Computed properties of Re2O2BrCl3 (C2)

Re2O2BrCl3 was derived from OsOCl2 (Immm) by replacing 25% of the Cl by Br in an ordered pattern, then replacing Os by Re.

VASP relaxed the cell in r2SCAN+rVV10, with PBE PAW potentials (O, Cl, Br, Re), a 520 eV cutoff, Gaussian smearing of 0.1 eV. That geometry also served for BEEF-vdW (VASP). A copy was also relaxed with rev-vdW-DF2 (VASP).

Computing times, on virtual CPUs of a shared Intel Xeon server
Method | k-points | One run
r2SCAN+rVV10 (VASP) | 8×8×8 | 3.8 min on 12 CPUs
rev-vdW-DF2 (VASP) | 8×8×8 | 2.2 min on 8 CPUs
BEEF-vdW (VASP) | 8×8×8 | 7.2 min on 2 CPUs
One run is the wall time to compute the 8-atom cell from scratch, at fixed geometry with those k-points, plus any analysis of its bands, orbitals and charges, which differs between methods.

The formation energy's elemental references include the Br2 molecule. BEEF-vdW is a GGA with nonlocal correlation for dispersion forces, fitted with surface chemistry in mind. The density of states is a broadened average over interpolated bands, and can be 20% or more from the value at the Fermi level itself.

data_Re2O2BrCl3
_symmetry_space_group_name_H-M 'C2'
_symmetry_Int_Tables_number 5
_cell_length_a 5.253
_cell_length_b 11.209
_cell_length_c 5.256
_cell_angle_alpha 90
_cell_angle_beta 90.04
_cell_angle_gamma 90
loop_
_atom_site_label
_atom_site_fract_x
_atom_site_fract_y
_atom_site_fract_z
O1 0 0.2481 0.5
O2 0 0.748 0
Br1 0 0.9012 0.5
Cl1 0 0.3873 0
Cl2 0 0.611 0.5
Cl3 0 0.1071 0
Re1 0.2479 0.2486 0.2479

Property | Method and value
Formation energy (eV/atom) | r2SCAN+rVV10 gives −1.050, rev-vdW-DF2 gives −0.983
Volume per atom (Å³) | r2SCAN+rVV10 gives 19.34, rev-vdW-DF2 gives 19.55
Density of states at E_F (states/eV per atom) | r2SCAN+rVV10 gives 0.38, rev-vdW-DF2 gives 0.63, BEEF-vdW gives 0.54

It has no band gap in r2SCAN+rVV10, and the states at the Fermi level are mainly Re d.